Relaxed structures: B2PSb

A uniaxial stress strained B2PSb along [0001]. Positive strain is tensile. Indices refer to the conventional cell of the ordered crystal (R3m). The atoms and the rest of the lattice relaxed, so that the only stress is the imposed one.

B2PSb (R3m), relaxed in PBE+D3 (VASP):
{"group": "R3m", "cell": {"a": 3.462, "c": 17.064}, "sites": [["B", "3a", 0, 0, 0.0085], ["B", "3a", 0, 0, 0.49], ["P", "3a", 0, 0, 0.3771], ["Sb", "3a", 0, 0, 0.8744]]}

B2PSb (R3m), relaxed in r2SCAN+D4 (VASP):
{"group": "R3m", "cell": {"a": 3.457, "c": 17.022}, "sites": [["B", "3a", 0, 0, 0.5098], ["B", "3a", 0, 0, 0.9916], ["P", "3a", 0, 0, 0.6228], ["Sb", "3a", 0, 0, 0.1258]]}

B2PSb (R3m), -3% uniaxial strain along [0001], relaxed in PBEsol (Quantum ESPRESSO):
{"group": "R3m", "cell": {"a": 3.467, "c": 16.485}, "sites": [["B", "3a", 0, 0, 0.0087], ["B", "3a", 0, 0, 0.4913], ["P", "3a", 0, 0, 0.3762], ["Sb", "3a", 0, 0, 0.8738]]}

B2PSb (R3m), -3% uniaxial strain along [0001], relaxed in PBE+D3 (VASP):
{"group": "R3m", "cell": {"a": 3.476, "c": 16.552}, "sites": [["B", "3a", 0, 0, 0.0088], ["B", "3a", 0, 0, 0.4909], ["P", "3a", 0, 0, 0.3764], ["Sb", "3a", 0, 0, 0.8739]]}

B2PSb (R3m), -3% uniaxial strain along [0001], relaxed in r2SCAN+D4 (VASP):
{"group": "R3m", "cell": {"a": 3.47, "c": 16.511}, "sites": [["B", "3a", 0, 0, 0.0087], ["B", "3a", 0, 0, 0.4911], ["P", "3a", 0, 0, 0.3765], ["Sb", "3a", 0, 0, 0.8737]]}

B2PSb (R3m), -1.5% uniaxial strain along [0001], relaxed in PBEsol (Quantum ESPRESSO):
{"group": "R3m", "cell": {"a": 3.459, "c": 16.74}, "sites": [["B", "3a", 0, 0, 0.5092], ["B", "3a", 0, 0, 0.9915], ["P", "3a", 0, 0, 0.6234], ["Sb", "3a", 0, 0, 0.1259]]}

B2PSb (R3m), -1.5% uniaxial strain along [0001], relaxed in PBE+D3 (VASP):
{"group": "R3m", "cell": {"a": 3.469, "c": 16.808}, "sites": [["B", "3a", 0, 0, 0.0087], ["B", "3a", 0, 0, 0.4904], ["P", "3a", 0, 0, 0.3767], ["Sb", "3a", 0, 0, 0.8742]]}

B2PSb (R3m), -1.5% uniaxial strain along [0001], relaxed in r2SCAN+D4 (VASP):
{"group": "R3m", "cell": {"a": 3.463, "c": 16.766}, "sites": [["B", "3a", 0, 0, 0.0085], ["B", "3a", 0, 0, 0.4906], ["P", "3a", 0, 0, 0.3769], ["Sb", "3a", 0, 0, 0.874]]}

B2PSb (R3m), +1.5% uniaxial strain along [0001], relaxed in PBEsol (Quantum ESPRESSO):
{"group": "R3m", "cell": {"a": 3.446, "c": 17.25}, "sites": [["B", "3a", 0, 0, 0.0083], ["B", "3a", 0, 0, 0.4898], ["P", "3a", 0, 0, 0.3773], ["Sb", "3a", 0, 0, 0.8746]]}

B2PSb (R3m), +1.5% uniaxial strain along [0001], relaxed in PBE+D3 (VASP):
{"group": "R3m", "cell": {"a": 3.457, "c": 17.32}, "sites": [["B", "3a", 0, 0, 0.5105], ["B", "3a", 0, 0, 0.9915], ["P", "3a", 0, 0, 0.6226], ["Sb", "3a", 0, 0, 0.1255]]}

B2PSb (R3m), +1.5% uniaxial strain along [0001], relaxed in r2SCAN+D4 (VASP):
{"group": "R3m", "cell": {"a": 3.452, "c": 17.277}, "sites": [["B", "3a", 0, 0, 0.5102], ["B", "3a", 0, 0, 0.9916], ["P", "3a", 0, 0, 0.6225], ["Sb", "3a", 0, 0, 0.1257]]}

B2PSb (R3m), +3% uniaxial strain along [0001], relaxed in PBEsol (Quantum ESPRESSO):
{"group": "R3m", "cell": {"a": 3.441, "c": 17.505}, "sites": [["B", "3a", 0, 0, 0.0084], ["B", "3a", 0, 0, 0.4894], ["P", "3a", 0, 0, 0.3775], ["Sb", "3a", 0, 0, 0.8746]]}

B2PSb (R3m), +3% uniaxial strain along [0001], relaxed in PBE+D3 (VASP):
{"group": "R3m", "cell": {"a": 3.452, "c": 17.575}, "sites": [["B", "3a", 0, 0, 0.5109], ["B", "3a", 0, 0, 0.9914], ["P", "3a", 0, 0, 0.6223], ["Sb", "3a", 0, 0, 0.1254]]}

B2PSb (R3m), +3% uniaxial strain along [0001], relaxed in r2SCAN+D4 (VASP):
{"group": "R3m", "cell": {"a": 3.447, "c": 17.532}, "sites": [["B", "3a", 0, 0, 0.0085], ["B", "3a", 0, 0, 0.4894], ["P", "3a", 0, 0, 0.3778], ["Sb", "3a", 0, 0, 0.8743]]}

B2PSb (R3m), +3% uniaxial strain along [0001], other dimensions held, relaxed in PBEsol (Quantum ESPRESSO):
{"group": "R3m", "cell": {"a": 3.452, "c": 17.505}, "sites": [["B", "3a", 0, 0, 0.0084], ["B", "3a", 0, 0, 0.4896], ["P", "3a", 0, 0, 0.3775], ["Sb", "3a", 0, 0, 0.8745]]}

B2PSb (R3m), +3% uniaxial strain along [0001], other dimensions held, relaxed in PBE+D3 (VASP):
{"group": "R3m", "cell": {"a": 3.462, "c": 17.575}, "sites": [["B", "3a", 0, 0, 0.0086], ["B", "3a", 0, 0, 0.4893], ["P", "3a", 0, 0, 0.3777], ["Sb", "3a", 0, 0, 0.8745]]}

B2PSb (R3m), +3% uniaxial strain along [0001], other dimensions held, relaxed in r2SCAN+D4 (VASP):
{"group": "R3m", "cell": {"a": 3.457, "c": 17.532}, "sites": [["B", "3a", 0, 0, 0.0085], ["B", "3a", 0, 0, 0.4895], ["P", "3a", 0, 0, 0.3778], ["Sb", "3a", 0, 0, 0.8742]]}
